Relaxed structures: La2Cl3I3

One point defect at a time was put into La2Cl3I3: La vacancy (8-fold site); La interstitial; O interstitial. The perfect cell has 24 atoms. Its lattice was held, and the atoms relaxed.

La2Cl3I3 (Amm2), relaxed in LDA:
{"group": "Amm2", "cell": {"a": 9.24, "b": 4.28, "c": 11.958}, "sites": [["Cl", "2b", 0.5, 0, 0.0787], ["Cl", "4c", 0.1825, 0, 0.651], ["I", "2a", 0, 0, 0.9381], ["I", "4c", 0.3105, 0, 0.3625], ["La", "2a", 0, 0, 0.2317], ["La", "2b", 0.5, 0, 0.7245]]}

A neutral La vacancy (8-fold site) in La2Cl3I3 (Amm2), 24-atom cell, relaxed in LDA:
23
Lattice="0 -6.4204 5.9789 0 -6.4204 -5.9789 9.2396 0 0" pbc="T T T"
I 9.146 -6.316 -5.212
I 5.242 -5.218 -3.852
La 0.019 -8.455 -2.736
La 0.174 -4.333 -2.627
Cl 7.553 -2.28 -1.998
Cl 1.694 -10.687 -1.862
Cl 7.586 -6.259 -1.939
Cl 7.65 -10.696 -1.824
Cl 1.687 -6.397 -1.79
Cl 1.702 -2.063 -1.81
Cl 4.951 -8.863 -0.773
Cl 4.399 -3.861 -0.829
I 0.144 -8.751 0.799
I 0.073 -4.096 0.812
I 2.848 -10.451 1.348
I 6.494 -6.38 1.52
I 6.427 -2.231 1.529
I 2.916 -6.353 1.557
I 2.912 -2.107 1.676
La 0.049 -6.39 3.218
La 4.673 -8.549 3.255
La 4.703 -4.185 3.273
Cl 4.659 -6.415 4.928

A neutral La interstitial in La2Cl3I3 (Amm2), 24-atom cell, spin-polarized, relaxed in LDA:
25
Lattice="0 -6.4204 5.9789 0 -6.4204 -5.9789 9.2396 0 0" pbc="T T T"
I 9.03 -6.42 -5.238
La 9.17 -8.546 -2.737
La 4.545 -6.42 -2.667
La 9.17 -4.294 -2.737
Cl 1.589 -10.607 -1.769
Cl 7.545 -10.64 -1.777
Cl 1.659 -6.42 -1.808
Cl 7.492 -6.42 -1.79
Cl 1.589 -2.234 -1.769
Cl 7.545 -2.201 -1.777
Cl 4.547 -8.516 -0.842
Cl 4.547 -4.325 -0.842
I 9.23 -8.551 0.732
I 9.23 -4.29 0.732
I 6.337 -10.723 1.627
I 6.315 -6.42 1.559
I 6.337 -2.118 1.627
I 2.835 -10.595 1.692
I 2.835 -2.245 1.692
I 2.872 -6.42 1.999
La 9.121 -6.42 3.13
La 4.777 -8.629 3.377
La 4.777 -4.212 3.377
Cl 5.343 -6.42 5.004
La 2.634 -6.42 5.531

A neutral O interstitial in La2Cl3I3 (Amm2), 24-atom cell, relaxed in LDA:
25
Lattice="0 -6.4204 5.9789 0 -6.4204 -5.9789 9.2396 0 0" pbc="T T T"
O 9.121 -6.617 -3.955
La 9.138 -8.514 -2.725
La -0.001 -4.527 -2.736
La 4.613 -6.486 -2.513
Cl 1.633 -2.204 -1.839
Cl 7.555 -2.201 -1.807
Cl 1.773 -6.494 -1.603
Cl 7.423 -6.498 -1.579
Cl 4.587 -8.799 -0.988
Cl 4.646 -4.308 -0.781
I 0.46 -12.357 0.243
I 0.009 -8.692 0.676
I 9.191 -4.294 0.706
I 2.865 -6.555 1.636
I 6.309 -6.624 1.565
I 6.349 -2.005 1.569
I 6.41 -10.844 1.709
I 2.778 -2.104 1.681
I 2.975 -10.718 1.816
La 9.157 -6.567 2.983
La 4.662 -4.331 3.068
La 4.651 -8.596 3.444
Cl 7.439 -4.371 4.001
Cl 1.563 -4.456 4.114
Cl 4.554 -6.315 4.987
